Crystal record: LaScIn (P4/nmm)

The starting structure is a calculated one from the Alexandria database (agm003603380).

We optimised the atoms and lattice with plane-wave r2SCAN in our DFT code, keeping the symmetry. For comparison we relaxed it with PBEsol (our DFT code).

Computing times, on virtual CPUs of a shared AMD EPYC server
Method | k-points | One run
r2SCAN (our DFT code) | 8×8×5 | 55 s on 1 CPU
PBEsol (our DFT code) | 8×8×5 | 30 s on 1 CPU
r2SCAN+SOC (our DFT code) | 8×8×5 | 3.3 min on 1 CPU
HSE06 (our DFT code) | 7×7×4 | 72 s on 4 CPUs
HISS (our DFT code) | 7×7×4 | 79 s on 4 CPUs
One run is the wall time to compute the 6-atom cell from scratch, at fixed geometry with those k-points, plus any analysis of its bands, orbitals and charges, which differs between methods.

The plasma energy is the unscreened one, from the bands' slopes on the Fermi surface, which was sampled on a fine grid of its own, and not on the k-mesh. It is not the plasmon's energy, which is shifted by transitions between bands. Among metals that have been measured, Drude fits to optical data mostly come within 10% of such values for simple and noble metals. They are up to about 40% lower for transition metals and their compounds, and lower still for strongly correlated ones. The mean over directions is a root mean square. The product ρλ of resistivity and mean free path follows from the Fermi surface alone, which was sampled on a fine grid of its own, and not on the k-mesh. It assumes one mean free path λ for all electrons, and gives neither ρ nor λ by itself. The smaller it is, the less resistivity a thin film's or wire's surfaces add. As a guide to real films it is rough: among metals that have been measured, fits to resistivity against thickness match it for some, and are larger for most, at times tenfold. The mean over directions is a harmonic one.

The crystal is tetragonal (P4/nmm). Its primitive cell in extended XYZ format, in Å:
6
Lattice="4.8354 0 0 0 4.8354 0 0 0 7.7357" pbc="T T T"
Sc 0 0 0
Sc 2.418 2.418 0
In 2.418 0 5.981
In 0 2.418 1.754
La 2.418 0 2.663
La 0 2.418 5.073

Property | r2SCAN | PBEsol
Formation energy (eV/atom) | −0.453 | −0.344
Volume per atom (Å³) | 30.14 | 28.68
Drude plasma energy (mean over directions), in eV | 2.39 | 2.49
Resistivity times mean free path, ρλ (mean over directions), in 10⁻¹⁶ Ω m² | 15.6 | 14.2

It has no band gap in r2SCAN, and the states at the Fermi level are mainly La d and Sc d. It has none in HSE06 or HISS either. OFR2 in the program VASP has no result, as it failed a test of convergence.

At 0 K, PBEsol in the program VASP finds no imaginary vibration at the zone centre, though the machine-learned potential PET-OMAD-S finds almost no stiffness against one strain.